Computed properties of La4Zn4Si3Ge (Imm2)

This crystal was built from LaZnSi (P63/mmc) by replacing 25% of the Si by Ge in an ordered pattern.

Method
We optimised the atoms and lattice with plane-wave r2SCAN in our DFT code, keeping the symmetry. For comparison we relaxed it with PBEsol (our DFT code) and the machine-learned potential PET-OMAD-S.

Computing times, on virtual CPUs of a shared AMD EPYC server
Method | k-points | One run
r2SCAN (our DFT code) | 7×7×7 | 3.9 min on 1 CPU
PBEsol (our DFT code) | 7×7×7 | 2.3 min on 1 CPU
MGGAC (VASP) | 7×7×7 | not given
PET-OMAD-S | n/a | under 1 s on 1 CPU
One run is the wall time to compute the 12-atom cell from scratch, at fixed geometry with those k-points, plus any analysis of its bands, orbitals and charges, which differs between methods.

The density of states is a broadened average over interpolated bands, and can be 20% or more from the value at the Fermi level itself. The k-mesh alone can make changes of about 3% in the density of states, so its trend here is hardly resolved.

Structure
data_La4Zn4Si3Ge
_symmetry_space_group_name_H-M 'Imm2'
_symmetry_Int_Tables_number 44
_cell_length_a 4.215
_cell_length_b 17.681
_cell_length_c 7.303
_cell_angle_alpha 90
_cell_angle_beta 90
_cell_angle_gamma 90
loop_
_atom_site_label
_atom_site_fract_x
_atom_site_fract_y
_atom_site_fract_z
Ge1 0.5 0 0.1658
Si1 0 0 0.6674
Si2 0 0.2501 0.3335
Zn1 0 0.2499 0.6667
Zn2 0 0 0.3383
Zn3 0 0.5 0.3282
La1 0 0.1252 0.9995
La2 0 0.3744 0.0004

Stability
At 0 K, PBEsol finds no imaginary vibration at the zone centre.

Properties
Formation energy (eV/atom): r2SCAN gives −0.743, PBEsol gives −0.678, PET-OMAD-S gives −0.639
Volume per atom (Å³): r2SCAN gives 22.68, PBEsol gives 21.87, PET-OMAD-S gives 21.80
Bulk modulus (GPa): r2SCAN gives 80, PBEsol gives 83, PET-OMAD-S gives 76
Density of states within 0.4 eV of E_F (states/eV per atom): r2SCAN gives 0.56, PBEsol gives 0.62
Shear modulus (GPa): r2SCAN gives 61, PBEsol gives 61, PET-OMAD-S gives 48

It has no band gap in r2SCAN, and the states at the Fermi level are mainly La d.